Relaxed structures: CdZnF4

Hydrostatic pressure was applied to CdZnF4. The atoms and the lattice relaxed at each pressure.

CdZnF4 (Cmmm), relaxed in PBEsol (Quantum ESPRESSO):
{"group": "Cmmm", "cell": {"a": 6.954, "b": 7.005, "c": 3.301}, "sites": [["Cd", "2a", 0, 0, 0], ["F", "4h", 0.2134, 0, 0.5], ["F", "4i", 0, 0.318, 0], ["Zn", "2c", 0, 0.5, 0.5]]}

CdZnF4 (Cmmm), at 3 GPa, relaxed in PBEsol (Quantum ESPRESSO):
{"group": "Cmmm", "cell": {"a": 6.881, "b": 6.917, "c": 3.283}, "sites": [["Cd", "2a", 0, 0, 0], ["F", "4h", 0.2138, 0, 0.5], ["F", "4i", 0, 0.3177, 0], ["Zn", "2c", 0, 0.5, 0.5]]}

CdZnF4 (Cmmm), at 6 GPa, relaxed in PBEsol (Quantum ESPRESSO):
{"group": "Cmmm", "cell": {"a": 6.816, "b": 6.842, "c": 3.268}, "sites": [["Cd", "2a", 0, 0, 0], ["F", "4h", 0.214, 0, 0.5], ["F", "4i", 0, 0.3176, 0], ["Zn", "2c", 0, 0.5, 0.5]]}

CdZnF4 (Cmmm), at 9 GPa, relaxed in PBEsol (Quantum ESPRESSO):
{"group": "Cmmm", "cell": {"a": 6.758, "b": 6.775, "c": 3.254}, "sites": [["Cd", "2a", 0, 0, 0], ["F", "4h", 0.214, 0, 0.5], ["F", "4i", 0, 0.3176, 0], ["Zn", "2c", 0, 0.5, 0.5]]}

CdZnF4 (Cmmm), at 12 GPa, relaxed in PBEsol (Quantum ESPRESSO):
{"group": "Cmmm", "cell": {"a": 6.7, "b": 6.712, "c": 3.242}, "sites": [["Cd", "2a", 0, 0, 0], ["F", "4h", 0.214, 0, 0.5], ["F", "4i", 0, 0.3178, 0], ["Zn", "2c", 0, 0.5, 0.5]]}
